Trigonal CoCuBr6 from first principles

CoCuBr6 was built from CoCuF6 (R-3) by replacing F by Br.

The geometry is from r2SCAN (our DFT code, 500 eV cutoff) under symmetry constraints. Single-point runs followed with PBEsol+SOC (VASP). Values from PBEsol (our DFT code) follow a separate relaxation.

Computing times, on virtual CPUs of a shared AMD EPYC server
Method | k-points | One run
r2SCAN (our DFT code) | 8×8×8 | 2 min on 2 CPUs
PBEsol (our DFT code) | 8×8×8 | 2.1 min on 1 CPU
PBEsol+SOC (VASP) | 8×8×8 | not given
r2SCAN+rVV10 (our DFT code) | 8×8×8 | 80 s on 2 CPUs
mBEEF (VASP) | 8×8×8 | not given
HSE12s (our DFT code) | 8×8×8 | 2.1 min on 16 CPUs
HSE06 (our DFT code) | 8×8×8 | 2.9 min on 16 CPUs
HSE06 (VASP) | 4×4×4 | not given
One run is the wall time to compute the 8-atom cell from scratch, at fixed geometry with those k-points, plus any analysis of its bands, orbitals and charges, which differs between methods.

A machine-learned potential finds that this structure, once disturbed, distorts and gains at least 25 meV per atom. The formation energy's elemental references include the Br2 molecule. The density of states is a broadened average over interpolated bands, and can be 20% or more from the value at the Fermi level itself. The spins were started parallel, and another order may lie lower.

Property | r2SCAN | PBEsol | PBEsol+SOC
Formation energy (eV/atom) | −0.386 | −0.349 | n/a
Spin moment per atom (μB) | 0.25 | 0.22 | 0.21
Volume per atom (Å³) | 23.81 | 22.37 | n/a
Bulk modulus (GPa) | n/a | 37 | n/a
Density of states at E_F (states/eV per atom) | 0.78 | 1.12 | 1.16
Shear modulus (GPa) | n/a | 9 | n/a

It has no band gap in r2SCAN. It has none in HSE12s either. The hybrid HSE12s in our DFT code disagrees on the density of states at E_F, giving 0.12 states/eV per atom. Local-orbital BLYP in the program SIESTA disagrees on the density of states at E_F, giving 1.59 states/eV per atom. PBEsol+DMFT in the program w2dynamics has no result, as it moved more charge than its fixed density allows.

At 0 K, r2SCAN finds no imaginary vibration at the zone centre.

The crystal is trigonal (R-3). Its primitive cell in extended XYZ format, in Å:
8
Lattice="3.1249 1.8041 5.631 -3.1249 1.8041 5.631 0 -3.6083 5.631" pbc="T T T"
Br -0.96 -1.738 7.067
Br 0.96 1.738 9.826
Br -1.025 1.7 7.067
Br 1.025 -1.7 9.826
Br 1.985 0.038 7.067
Br -1.985 -0.038 9.826
Co 0 0 8.446
Cu 0 0 0